Relaxed structures: In4GaP3Sb2

Biaxial strain was applied to In4GaP3Sb2 in the (0001) plane. Positive strain is tensile. Indices refer to the conventional cell of the ordered crystal (R3m). The atoms and the rest of the lattice relaxed, so that the only stress is the imposed one.

In4GaP3Sb2 (R3m), -1.5% biaxial strain in the (0001) plane, relaxed in PBEsol (VASP):
{"group": "R3m", "cell": {"a": 4.207, "c": 53.37}, "sites": [["Ga", "3a", 0, 0, 0.3979], ["In", "3a", 0, 0, 0.0052], ["In", "3a", 0, 0, 0.1997], ["In", "3a", 0, 0, 0.5963], ["In", "3a", 0, 0, 0.8036], ["P", "3a", 0, 0, 0.0527], ["P", "3a", 0, 0, 0.2475], ["P", "3a", 0, 0, 0.8509], ["Sb", "3a", 0, 0, 0.4475], ["Sb", "3a", 0, 0, 0.6489]]}

In4GaP3Sb2 (R3m), -0.75% biaxial strain in the (0001) plane, relaxed in PBEsol (VASP):
{"group": "R3m", "cell": {"a": 4.239, "c": 53.115}, "sites": [["Ga", "3a", 0, 0, 0.6021], ["In", "3a", 0, 0, 0.1966], ["In", "3a", 0, 0, 0.4039], ["In", "3a", 0, 0, 0.8005], ["In", "3a", 0, 0, 0.9951], ["P", "3a", 0, 0, 0.1489], ["P", "3a", 0, 0, 0.7524], ["P", "3a", 0, 0, 0.9473], ["Sb", "3a", 0, 0, 0.351], ["Sb", "3a", 0, 0, 0.5523]]}

In4GaP3Sb2 (R3m), +0.75% biaxial strain in the (0001) plane, relaxed in PBEsol (VASP):
{"group": "R3m", "cell": {"a": 4.303, "c": 52.643}, "sites": [["Ga", "3a", 0, 0, 0.6021], ["In", "3a", 0, 0, 0.1969], ["In", "3a", 0, 0, 0.4041], ["In", "3a", 0, 0, 0.8007], ["In", "3a", 0, 0, 0.9954], ["P", "3a", 0, 0, 0.1487], ["P", "3a", 0, 0, 0.7522], ["P", "3a", 0, 0, 0.9472], ["Sb", "3a", 0, 0, 0.3507], ["Sb", "3a", 0, 0, 0.5519]]}

In4GaP3Sb2 (R3m), +1.5% biaxial strain in the (0001) plane, relaxed in PBEsol (VASP):
{"group": "R3m", "cell": {"a": 4.335, "c": 52.42}, "sites": [["Ga", "3a", 0, 0, 0.3978], ["In", "3a", 0, 0, 0.0044], ["In", "3a", 0, 0, 0.1992], ["In", "3a", 0, 0, 0.5957], ["In", "3a", 0, 0, 0.803], ["P", "3a", 0, 0, 0.0529], ["P", "3a", 0, 0, 0.248], ["P", "3a", 0, 0, 0.8514], ["Sb", "3a", 0, 0, 0.4483], ["Sb", "3a", 0, 0, 0.6494]]}

In4GaP3Sb2 (R3m), +1.5% biaxial strain in the (0001) plane, other dimensions held, relaxed in PBEsol (VASP):
{"group": "R3m", "cell": {"a": 4.335, "c": 52.874}, "sites": [["Ga", "3a", 0, 0, 0.3979], ["In", "3a", 0, 0, 0.0045], ["In", "3a", 0, 0, 0.1993], ["In", "3a", 0, 0, 0.5959], ["In", "3a", 0, 0, 0.803], ["P", "3a", 0, 0, 0.0527], ["P", "3a", 0, 0, 0.2478], ["P", "3a", 0, 0, 0.8512], ["Sb", "3a", 0, 0, 0.4482], ["Sb", "3a", 0, 0, 0.6494]]}
